Computed properties of YCuPb5 (P4/mmm)

This crystal was derived from YCuIn5 (P4/mmm) by replacing In by Ga, then replacing Ga by Pb.

How was it computed?
Our DFT code relaxed the cell in r2SCAN, with our DFT code's soft PAW datasets, plane waves to 500 eV, Gaussian smearing of 0.1 eV. A copy was also relaxed with PBEsol (our DFT code), r2SCAN+rVV10+SOC (our DFT code) and the machine-learned potential PET-OMat-S.

Computing times, on virtual CPUs of a shared AMD EPYC server
Method | k-points | One run
r2SCAN (our DFT code) | 8×8×5 | 56 s on 1 CPU
r2SCAN (VASP) | 8×8×5 | not given
PBEsol (our DFT code) | 8×8×5 | 39 s on 1 CPU
r2SCAN+rVV10+SOC (our DFT code) | 8×8×5 | 67 s on 2 CPUs
r2SCAN-L (VASP) | 8×8×5 | not given
HSE06 (our DFT code) | 7×7×4 | 64 s on 6 CPUs
PET-OMat-S | n/a | under 1 s on 1 CPU
One run is the wall time to compute the 7-atom cell from scratch, at fixed geometry with those k-points, plus any analysis of its bands, orbitals and charges, which differs between methods.

The density of states is a broadened average over interpolated bands, and can be 20% or more from the value at the Fermi level itself.

What does the calculation predict?
Property | Method and value
Formation energy (eV/atom) | r2SCAN gives −0.104, PBEsol gives −0.078, r2SCAN+rVV10+SOC gives −0.112, PET-OMat-S gives −0.061
Volume per atom (Å³) | r2SCAN gives 27.46, PBEsol gives 26.64, r2SCAN+rVV10+SOC gives 26.80, PET-OMat-S gives 28.17
Bulk modulus (GPa) | PET-OMat-S gives 46
Density of states at E_F (states/eV per atom) | r2SCAN gives 0.46, PBEsol gives 0.47, r2SCAN+rVV10+SOC gives 0.44
Highest phonon at Γ (cm⁻¹) | r2SCAN gives 116, PBEsol gives 122, PET-OMat-S gives 108

It has no band gap in r2SCAN, and the states at the Fermi level are mainly Pb p and Y d. It has none in HSE06 either.

What is known of its stability?
At 0 K, r2SCAN finds no imaginary vibration at the zone centre, though the hybrid HSE06 in our DFT code finds almost no stiffness against one strain.

Where are the atoms?
Tetragonal, P4/mmm (No. 123), with a = 4.761 Å, c = 8.480 Å
Cu 1b (0, 0, 1/2)
Y 1a (0, 0, 0)
Pb 1c (1/2, 1/2, 0), 4i (0, 1/2, 0.302)